Relaxed structures: BaCd2CSe

Biaxial strain was applied to BaCd2CSe in the (0001) plane. Positive strain is tensile. Indices refer to the conventional cell of the ordered crystal (P3m1). The atoms and the rest of the lattice relaxed, so that the only stress is the imposed one.

BaCd2CSe (P3m1), -1% biaxial strain in the (0001) plane, relaxed in PBE (Quantum ESPRESSO):
{"group": "P3m1", "cell": {"a": 4.233, "c": 7.755}, "sites": [["Ba", "1c", "2/3", "1/3", 0.051], ["C", "1a", 0, 0, 0.276], ["Cd", "1a", 0, 0, 0.5755], ["Cd", "1b", "1/3", "2/3", 0.3401], ["Se", "1b", "1/3", "2/3", 0.7574]]}

BaCd2CSe (P3m1), +1% biaxial strain in the (0001) plane, relaxed in PBE (Quantum ESPRESSO):
{"group": "P3m1", "cell": {"a": 4.319, "c": 7.648}, "sites": [["Ba", "1c", "2/3", "1/3", 0.0508], ["C", "1a", 0, 0, 0.2747], ["Cd", "1a", 0, 0, 0.576], ["Cd", "1b", "1/3", "2/3", 0.3407], ["Se", "1b", "1/3", "2/3", 0.7579]]}

BaCd2CSe (P3m1), +2% biaxial strain in the (0001) plane, relaxed in PBE (Quantum ESPRESSO):
{"group": "P3m1", "cell": {"a": 4.361, "c": 7.594}, "sites": [["Ba", "1c", "2/3", "1/3", 0.0506], ["C", "1a", 0, 0, 0.2739], ["Cd", "1a", 0, 0, 0.5763], ["Cd", "1b", "1/3", "2/3", 0.341], ["Se", "1b", "1/3", "2/3", 0.7583]]}

BaCd2CSe (P3m1), +2% biaxial strain in the (0001) plane, other dimensions held, relaxed in PBE (Quantum ESPRESSO):
{"group": "P3m1", "cell": {"a": 4.361, "c": 7.701}, "sites": [["Ba", "1c", "2/3", "1/3", 0.0508], ["C", "1a", 0, 0, 0.2757], ["Cd", "1a", 0, 0, 0.5754], ["Cd", "1b", "1/3", "2/3", 0.3405], ["Se", "1b", "1/3", "2/3", 0.7576]]}
